Trigonal Mn3Fe3Co from first principles

The starting structure is that of Fe (Fm-3m), with 3/7 of the Fe replaced by Mn and 1/7 of the Fe replaced by Co in one ordered arrangement.

We optimised the atoms and lattice with plane-wave PBEsol in our DFT code, keeping the symmetry. For comparison we relaxed it with the machine-learned potential PET-OMat-S and r2SCAN (our DFT code).

Computing times, on virtual CPUs of a shared AMD EPYC server
Method | k-points | One run
PBEsol (our DFT code) | 19×19×19 | 80 s on 16 CPUs
r2SCAN (our DFT code) | 19×19×19 | 62 s on 16 CPUs
PET-OMat-S | n/a | under 1 s on 1 CPU
One run is the wall time to compute the 7-atom cell from scratch, at fixed geometry with those k-points, plus any analysis of its bands, orbitals and charges, which differs between methods.

The formation energy's elemental references include antiferromagnetic fcc Mn. Bulk Mn3Fe3Co was computed with parallel spins. At its relaxed geometry under PBEsol, the lower of two antiparallel starts ends about 25 meV per magnetic atom lower, so the moment, gap and stability given are not the ground state's.

data_Mn3Fe3Co
_symmetry_space_group_name_H-M 'R3m'
_symmetry_Int_Tables_number 160
_cell_length_a 2.426
_cell_length_b 2.426
_cell_length_c 41.739
_cell_angle_alpha 90
_cell_angle_beta 90
_cell_angle_gamma 120
loop_
_atom_site_label
_atom_site_fract_x
_atom_site_fract_y
_atom_site_fract_z
Mn1 0 0 0.9997
Mn2 0 0 0.1428
Mn3 0 0 0.8572
Fe1 0 0 0.7141
Fe2 0 0 0.4285
Fe3 0 0 0.2862
Co1 0 0 0.5714

Property | PBEsol | PET-OMat-S | r2SCAN
Formation energy (eV/atom) | 0.028 | 0.060 | n/a
Spin moment per atom (μB) | 0.28 | n/a | 3.05
Volume per atom (Å³) | 10.13 | 10.53 | n/a
Bulk modulus (GPa) | n/a | 74 | n/a

It has no band gap in PBEsol, and the states at the Fermi level are mainly Fe d and Mn d. In Quantum ESPRESSO, PBEsol converged to another spin state. The force field MEAM disagrees on the bulk modulus, giving 162 GPa.

At 0 K, PET-OMat-S finds no imaginary vibration at the zone centre. In PBEsol it is unstable against its elements.